Relaxed structures: CaCu2O3

In CaCu2O3, one O atom in 24 (4-fold site) was replaced by N, F or Cl. All runs used one cell of 48 atoms, in which the atoms and the lattice relaxed.

CaCu2O3 (Pmmn), relaxed in r2SCAN:
{"group": "Pmmn", "origin": 2, "cell": {"a": 4.085, "b": 10.072, "c": 3.56}, "sites": [["Ca", "2a", 0.25, 0.25, 0.111], ["Cu", "4e", 0.25, 0.5856, 0.3807], ["O", "2b", 0.25, 0.75, 0.146], ["O", "4e", 0.25, 0.0849, 0.5915]]}

CaCu2O3 (Pmmn), relaxed in r2SCAN+D3(BJ):
{"group": "Pmmn", "origin": 2, "cell": {"a": 4.072, "b": 10.023, "c": 3.502}, "sites": [["Ca", "2a", 0.25, 0.25, 0.1238], ["Cu", "4e", 0.25, 0.585, 0.3728], ["O", "2b", 0.25, 0.75, 0.1344], ["O", "4e", 0.25, 0.0837, 0.6025]]}

CaCu2O3 (Pmmn), relaxed in HSE06:
{"group": "Pmmn", "origin": 2, "cell": {"a": 4.114, "b": 10.016, "c": 3.61}, "sites": [["Ca", "2a", 0.25, 0.25, 0.0981], ["Cu", "4e", 0.25, 0.586, 0.3858], ["O", "2b", 0.25, 0.75, 0.1462], ["O", "4e", 0.25, 0.086, 0.5858]]}

N substituting for O (4-fold site) in CaCu2O3 (Pmmn), 1 in 24, relaxed in r2SCAN:
{"group": "Amm2", "cell": {"a": 10.166, "b": 8.142, "c": 14.197}, "sites": [["Ca", "2a", 0, 0, 0.0274], ["Ca", "2a", 0, 0, 0.2763], ["Ca", "2a", 0, 0, 0.5268], ["Ca", "2a", 0, 0, 0.7766], ["Ca", "4e", 0.5, 0.2438, 0.4713], ["Ca", "4e", 0.5, 0.2482, 0.2214], ["Cu", "4c", 0.3333, 0, 0.5973], ["Cu", "4c", 0.334, 0, 0.3462], ["Cu", "4c", 0.3372, 0, 0.8466], ["Cu", "4c", 0.339, 0, 0.0962], ["Cu", "8f", 0.164, 0.2496, 0.9034], ["Cu", "8f", 0.164, 0.2494, 0.1541], ["N", "2b", 0.5, 0, 0.0396], ["O", "2b", 0.5, 0, 0.2928], ["O", "2b", 0.5, 0, 0.5448], ["O", "2b", 0.5, 0, 0.7871], ["O", "4c", 0.1635, 0, 0.6464], ["O", "4c", 0.164, 0, 0.3963], ["O", "4c", 0.1649, 0, 0.1465], ["O", "4c", 0.1658, 0, 0.8965], ["O", "4d", 0, 0.2494, 0.9608], ["O", "4d", 0, 0.2499, 0.7115], ["O", "8f", 0.3339, 0.2479, 0.8524], ["O", "8f", 0.3341, 0.2399, 0.1038]]}

N substituting for O (4-fold site) in CaCu2O3 (Pmmn), 1 in 24, relaxed in PBEsol:
{"group": "Amm2", "cell": {"a": 10.059, "b": 8.126, "c": 14.274}, "sites": [["Ca", "2a", 0, 0, 0.0274], ["Ca", "2a", 0, 0, 0.2761], ["Ca", "2a", 0, 0, 0.5268], ["Ca", "2a", 0, 0, 0.777], ["Ca", "4e", 0.5, 0.2453, 0.471], ["Ca", "4e", 0.5, 0.2482, 0.2215], ["Cu", "4c", 0.3344, 0, 0.5961], ["Cu", "4c", 0.3346, 0, 0.3461], ["Cu", "4c", 0.3372, 0, 0.8461], ["Cu", "4c", 0.3387, 0, 0.0964], ["Cu", "8f", 0.1636, 0.2497, 0.9037], ["Cu", "8f", 0.1636, 0.2498, 0.1546], ["N", "2b", 0.5, 0, 0.0405], ["O", "2b", 0.5, 0, 0.2907], ["O", "2b", 0.5, 0, 0.5406], ["O", "2b", 0.5, 0, 0.7859], ["O", "4c", 0.1634, 0, 0.3961], ["O", "4c", 0.1637, 0, 0.6459], ["O", "4c", 0.1641, 0, 0.1463], ["O", "4c", 0.1651, 0, 0.8963], ["O", "4d", 0, 0.2494, 0.7133], ["O", "4d", 0, 0.2495, 0.9623], ["O", "8f", 0.3346, 0.2487, 0.8526], ["O", "8f", 0.3347, 0.2419, 0.1041]]}

N substituting for O (4-fold site) in CaCu2O3 (Pmmn), 1 in 24, relaxed in r2SCAN+D3(BJ):
{"group": "Amm2", "cell": {"a": 10.144, "b": 8.107, "c": 13.941}, "sites": [["Ca", "2a", 0, 0, 0.0304], ["Ca", "2a", 0, 0, 0.2793], ["Ca", "2a", 0, 0, 0.5296], ["Ca", "2a", 0, 0, 0.7797], ["Ca", "4e", 0.5, 0.2424, 0.4683], ["Ca", "4e", 0.5, 0.248, 0.2183], ["Cu", "4c", 0.3325, 0, 0.5964], ["Cu", "4c", 0.3331, 0, 0.3444], ["Cu", "4c", 0.3372, 0, 0.8453], ["Cu", "4c", 0.3386, 0, 0.0939], ["Cu", "8f", 0.1646, 0.2495, 0.1556], ["Cu", "8f", 0.1646, 0.2497, 0.9051], ["N", "2b", 0.5, 0, 0.036], ["O", "2b", 0.5, 0, 0.2913], ["O", "2b", 0.5, 0, 0.5445], ["O", "2b", 0.5, 0, 0.7846], ["O", "4c", 0.164, 0, 0.6491], ["O", "4c", 0.1648, 0, 0.3988], ["O", "4c", 0.1663, 0, 0.1488], ["O", "4c", 0.1672, 0, 0.899], ["O", "4d", 0, 0.2492, 0.9628], ["O", "4d", 0, 0.2499, 0.2135], ["O", "8f", 0.3329, 0.2473, 0.8499], ["O", "8f", 0.3329, 0.241, 0.1012]]}

N substituting for O (4-fold site) in CaCu2O3 (Pmmn), 1 in 24, relaxed in HSE06 (doubtful: the cells may differ in a second way, such as a distortion that only some of them made, so their differences needn't come from the stated change):
{"group": "Amm2", "cell": {"a": 9.889, "b": 8.47, "c": 14.362}, "sites": [["Ca", "2a", 0, 0, 0.2316], ["Ca", "2a", 0, 0, 0.4791], ["Ca", "2a", 0, 0, 0.7289], ["Ca", "2a", 0, 0, 0.9784], ["Ca", "4e", 0.5, 0.2392, 0.5225], ["Ca", "4e", 0.5, 0.2471, 0.7725], ["Cu", "4c", 0.3314, 0, 0.402], ["Cu", "4c", 0.3326, 0, 0.6549], ["Cu", "4c", 0.3386, 0, 0.1502], ["Cu", "4c", 0.3405, 0, 0.9027], ["Cu", "8f", 0.1645, 0.2496, 0.0973], ["Cu", "8f", 0.1661, 0.2462, 0.8472], ["N", "2b", 0.5, 0, 0.9668], ["O", "2b", 0.5, 0, 0.2129], ["O", "2b", 0.5, 0, 0.456], ["O", "2b", 0.5, 0, 0.7112], ["O", "4c", 0.1607, 0, 0.8546], ["O", "4c", 0.1607, 0, 0.3539], ["O", "4c", 0.1615, 0, 0.6058], ["O", "4c", 0.1637, 0, 0.1036], ["O", "4d", 0, 0.2493, 0.2876], ["O", "4d", 0, 0.2497, 0.5361], ["O", "8f", 0.3361, 0.2178, 0.1459], ["O", "8f", 0.3387, 0.2173, 0.8951]]}

F substituting for O (4-fold site) in CaCu2O3 (Pmmn), 1 in 24, relaxed in r2SCAN:
{"group": "Amm2", "cell": {"a": 10.096, "b": 8.191, "c": 14.178}, "sites": [["Ca", "2a", 0, 0, 0.2205], ["Ca", "2a", 0, 0, 0.4711], ["Ca", "2a", 0, 0, 0.7208], ["Ca", "2a", 0, 0, 0.9728], ["Ca", "4e", 0.5, 0.243, 0.5296], ["Ca", "4e", 0.5, 0.2462, 0.2779], ["Cu", "4c", 0.3254, 0, 0.9043], ["Cu", "4c", 0.3345, 0, 0.1543], ["Cu", "4c", 0.3349, 0, 0.4063], ["Cu", "4c", 0.336, 0, 0.6578], ["Cu", "8f", 0.164, 0.2498, 0.8444], ["Cu", "8f", 0.1651, 0.2492, 0.5945], ["F", "2b", 0.5, 0, 0.971], ["O", "2b", 0.5, 0, 0.2107], ["O", "2b", 0.5, 0, 0.4627], ["O", "2b", 0.5, 0, 0.7191], ["O", "4c", 0.1577, 0, 0.8488], ["O", "4c", 0.1656, 0, 0.1004], ["O", "4c", 0.1661, 0, 0.3514], ["O", "4c", 0.1674, 0, 0.6013], ["O", "4d", 0, 0.2479, 0.2849], ["O", "4d", 0, 0.2489, 0.5365], ["O", "8f", 0.3352, 0.2466, 0.8993], ["O", "8f", 0.3356, 0.2488, 0.6479]]}

F substituting for O (4-fold site) in CaCu2O3 (Pmmn), 1 in 24, relaxed in PBEsol:
{"group": "Amm2", "cell": {"a": 9.988, "b": 8.177, "c": 14.251}, "sites": [["Ca", "2a", 0, 0, 0.027], ["Ca", "2a", 0, 0, 0.2792], ["Ca", "2a", 0, 0, 0.5287], ["Ca", "2a", 0, 0, 0.7795], ["Ca", "4e", 0.5, 0.2426, 0.4706], ["Ca", "4e", 0.5, 0.2469, 0.722], ["Cu", "4c", 0.3258, 0, 0.0956], ["Cu", "4c", 0.3351, 0, 0.5935], ["Cu", "4c", 0.3351, 0, 0.8452], ["Cu", "4c", 0.3363, 0, 0.3422], ["Cu", "8f", 0.1635, 0.2499, 0.1558], ["Cu", "8f", 0.1649, 0.2493, 0.4057], ["F", "2b", 0.5, 0, 0.0277], ["O", "2b", 0.5, 0, 0.2799], ["O", "2b", 0.5, 0, 0.536], ["O", "2b", 0.5, 0, 0.7869], ["O", "4c", 0.1569, 0, 0.151], ["O", "4c", 0.1652, 0, 0.8993], ["O", "4c", 0.1655, 0, 0.6483], ["O", "4c", 0.1669, 0, 0.3985], ["O", "4d", 0, 0.2479, 0.7168], ["O", "4d", 0, 0.2489, 0.4649], ["O", "8f", 0.3354, 0.2448, 0.101], ["O", "8f", 0.3364, 0.2496, 0.3524]]}

F substituting for O (4-fold site) in CaCu2O3 (Pmmn), 1 in 24, relaxed in r2SCAN+D3(BJ):
{"group": "Amm2", "cell": {"a": 10.039, "b": 8.165, "c": 13.943}, "sites": [["Ca", "2a", 0, 0, 0.2169], ["Ca", "2a", 0, 0, 0.4672], ["Ca", "2a", 0, 0, 0.7169], ["Ca", "2a", 0, 0, 0.9689], ["Ca", "4e", 0.5, 0.2435, 0.5331], ["Ca", "4e", 0.5, 0.2458, 0.2817], ["Cu", "4c", 0.3241, 0, 0.9072], ["Cu", "4c", 0.3335, 0, 0.1567], ["Cu", "4c", 0.334, 0, 0.4089], ["Cu", "4c", 0.3354, 0, 0.6604], ["Cu", "8f", 0.1649, 0.2497, 0.842], ["Cu", "8f", 0.1659, 0.2493, 0.5921], ["F", "2b", 0.5, 0, 0.9738], ["O", "2b", 0.5, 0, 0.2135], ["O", "2b", 0.5, 0, 0.4662], ["O", "2b", 0.5, 0, 0.7233], ["O", "4c", 0.1594, 0, 0.8451], ["O", "4c", 0.1669, 0, 0.0971], ["O", "4c", 0.1675, 0, 0.3481], ["O", "4c", 0.1692, 0, 0.5979], ["O", "4d", 0, 0.248, 0.2815], ["O", "4d", 0, 0.2488, 0.5331], ["O", "8f", 0.3339, 0.2474, 0.9026], ["O", "8f", 0.3342, 0.2478, 0.6512]]}

F substituting for O (4-fold site) in CaCu2O3 (Pmmn), 1 in 24, relaxed in HSE06 (doubtful: the cells may differ in a second way, such as a distortion that only some of them made, so their differences needn't come from the stated change):
{"group": "Amm2", "cell": {"a": 9.832, "b": 8.557, "c": 14.315}, "sites": [["Ca", "2a", 0, 0, 0.021], ["Ca", "2a", 0, 0, 0.2717], ["Ca", "2a", 0, 0, 0.5224], ["Ca", "2a", 0, 0, 0.7743], ["Ca", "4e", 0.5, 0.2444, 0.7294], ["Ca", "4e", 0.5, 0.2471, 0.4753], ["Cu", "4c", 0.3236, 0, 0.0958], ["Cu", "4c", 0.3333, 0, 0.8448], ["Cu", "4c", 0.3384, 0, 0.3452], ["Cu", "4c", 0.3389, 0, 0.5948], ["Cu", "8f", 0.1647, 0.2499, 0.6547], ["Cu", "8f", 0.1656, 0.2498, 0.9045], ["F", "2b", 0.5, 0, 0.0361], ["O", "2b", 0.5, 0, 0.279], ["O", "2b", 0.5, 0, 0.5293], ["O", "2b", 0.5, 0, 0.7857], ["O", "4c", 0.1573, 0, 0.1488], ["O", "4c", 0.1638, 0, 0.8971], ["O", "4c", 0.1672, 0, 0.3981], ["O", "4c", 0.1674, 0, 0.6462], ["O", "4d", 0, 0.2482, 0.7179], ["O", "4d", 0, 0.2496, 0.4667], ["O", "8f", 0.3385, 0.2149, 0.3536], ["O", "8f", 0.3387, 0.2179, 0.6022]]}

Cl substituting for O (4-fold site) in CaCu2O3 (Pmmn), 1 in 24, relaxed in r2SCAN (doubtful: two programs disagree under PBEsol):
{"group": "Amm2", "cell": {"a": 10.07, "b": 8.417, "c": 14.185}, "sites": [["Ca", "2a", 0, 0, 0.2214], ["Ca", "2a", 0, 0, 0.4771], ["Ca", "2a", 0, 0, 0.7227], ["Ca", "2a", 0, 0, 0.9767], ["Ca", "4e", 0.5, 0.2127, 0.539], ["Ca", "4e", 0.5, 0.2485, 0.778], ["Cl", "2b", 0.5, 0, 0.9725], ["Cu", "4c", 0.3138, 0, 0.9019], ["Cu", "4c", 0.3284, 0, 0.6596], ["Cu", "4c", 0.3327, 0, 0.3979], ["Cu", "4c", 0.3378, 0, 0.1563], ["Cu", "8f", 0.1604, 0.2487, 0.3432], ["Cu", "8f", 0.1652, 0.2497, 0.5966], ["O", "2b", 0.5, 0, 0.2197], ["O", "2b", 0.5, 0, 0.4504], ["O", "2b", 0.5, 0, 0.7078], ["O", "4c", 0.1508, 0, 0.8493], ["O", "4c", 0.16, 0, 0.351], ["O", "4c", 0.1645, 0, 0.6033], ["O", "4c", 0.168, 0, 0.1016], ["O", "4d", 0, 0.2479, 0.28], ["O", "4d", 0, 0.25, 0.0374], ["O", "8f", 0.3309, 0.2273, 0.3959], ["O", "8f", 0.3357, 0.2273, 0.1495]]}

Cl substituting for O (4-fold site) in CaCu2O3 (Pmmn), 1 in 24, relaxed in PBEsol (doubtful: two programs disagree under PBEsol):
{"group": "Amm2", "cell": {"a": 9.973, "b": 8.397, "c": 14.222}, "sites": [["Ca", "2a", 0, 0, 0.2215], ["Ca", "2a", 0, 0, 0.4768], ["Ca", "2a", 0, 0, 0.7226], ["Ca", "2a", 0, 0, 0.9771], ["Ca", "4e", 0.5, 0.2142, 0.5385], ["Ca", "4e", 0.5, 0.2489, 0.778], ["Cl", "2b", 0.5, 0, 0.9715], ["Cu", "4c", 0.3144, 0, 0.9007], ["Cu", "4c", 0.3294, 0, 0.6603], ["Cu", "4c", 0.3331, 0, 0.3982], ["Cu", "4c", 0.3382, 0, 0.1561], ["Cu", "8f", 0.1604, 0.2491, 0.3431], ["Cu", "8f", 0.1651, 0.2493, 0.5966], ["O", "2b", 0.5, 0, 0.2204], ["O", "2b", 0.5, 0, 0.4525], ["O", "2b", 0.5, 0, 0.7113], ["O", "4c", 0.1497, 0, 0.8494], ["O", "4c", 0.1594, 0, 0.351], ["O", "4c", 0.1647, 0, 0.6036], ["O", "4c", 0.1673, 0, 0.1015], ["O", "4d", 0, 0.2481, 0.2792], ["O", "4d", 0, 0.2495, 0.5366], ["O", "8f", 0.3315, 0.2276, 0.396], ["O", "8f", 0.3363, 0.2279, 0.1493]]}

Cl substituting for O (4-fold site) in CaCu2O3 (Pmmn), 1 in 24, relaxed in r2SCAN+D3(BJ):
{"group": "Amm2", "cell": {"a": 10.048, "b": 8.349, "c": 13.95}, "sites": [["Ca", "2a", 0, 0, 0.2175], ["Ca", "2a", 0, 0, 0.4733], ["Ca", "2a", 0, 0, 0.719], ["Ca", "2a", 0, 0, 0.9727], ["Ca", "4e", 0.5, 0.2109, 0.5427], ["Ca", "4e", 0.5, 0.2474, 0.7821], ["Cl", "2b", 0.5, 0, 0.9771], ["Cu", "4c", 0.3132, 0, 0.9055], ["Cu", "4c", 0.3265, 0, 0.6615], ["Cu", "4c", 0.3317, 0, 0.3993], ["Cu", "4c", 0.3374, 0, 0.159], ["Cu", "8f", 0.1608, 0.2489, 0.3414], ["Cu", "8f", 0.1657, 0.2497, 0.5945], ["O", "2b", 0.5, 0, 0.2235], ["O", "2b", 0.5, 0, 0.451], ["O", "2b", 0.5, 0, 0.7082], ["O", "4c", 0.153, 0, 0.8459], ["O", "4c", 0.1605, 0, 0.3481], ["O", "4c", 0.1649, 0, 0.6], ["O", "4c", 0.1699, 0, 0.0986], ["O", "4d", 0, 0.248, 0.2772], ["O", "4d", 0, 0.2494, 0.0345], ["O", "8f", 0.3293, 0.23, 0.3989], ["O", "8f", 0.3341, 0.2296, 0.1525]]}

Cl substituting for O (4-fold site) in CaCu2O3 (Pmmn), 1 in 24, relaxed in HSE06 (doubtful: the cells may differ in a second way, such as a distortion that only some of them made, so their differences needn't come from the stated change):
{"group": "Amm2", "cell": {"a": 9.907, "b": 8.674, "c": 14.327}, "sites": [["Ca", "2a", 0, 0, 0.2264], ["Ca", "2a", 0, 0, 0.4832], ["Ca", "2a", 0, 0, 0.7271], ["Ca", "2a", 0, 0, 0.9798], ["Ca", "4e", 0.5, 0.216, 0.5343], ["Ca", "4e", 0.5, 0.2484, 0.7729], ["Cl", "2b", 0.5, 0, 0.9704], ["Cu", "4c", 0.3142, 0, 0.8995], ["Cu", "4c", 0.3302, 0, 0.6604], ["Cu", "4c", 0.3348, 0, 0.3978], ["Cu", "4c", 0.3386, 0, 0.1538], ["Cu", "8f", 0.1615, 0.2479, 0.3443], ["Cu", "8f", 0.1657, 0.2498, 0.0972], ["O", "2b", 0.5, 0, 0.2184], ["O", "2b", 0.5, 0, 0.4546], ["O", "2b", 0.5, 0, 0.714], ["O", "4c", 0.1482, 0, 0.8516], ["O", "4c", 0.1624, 0, 0.3524], ["O", "4c", 0.1652, 0, 0.6042], ["O", "4c", 0.1674, 0, 0.1039], ["O", "4d", 0, 0.2473, 0.2796], ["O", "4d", 0, 0.2496, 0.536], ["O", "8f", 0.3345, 0.2124, 0.3948], ["O", "8f", 0.3384, 0.2121, 0.147]]}
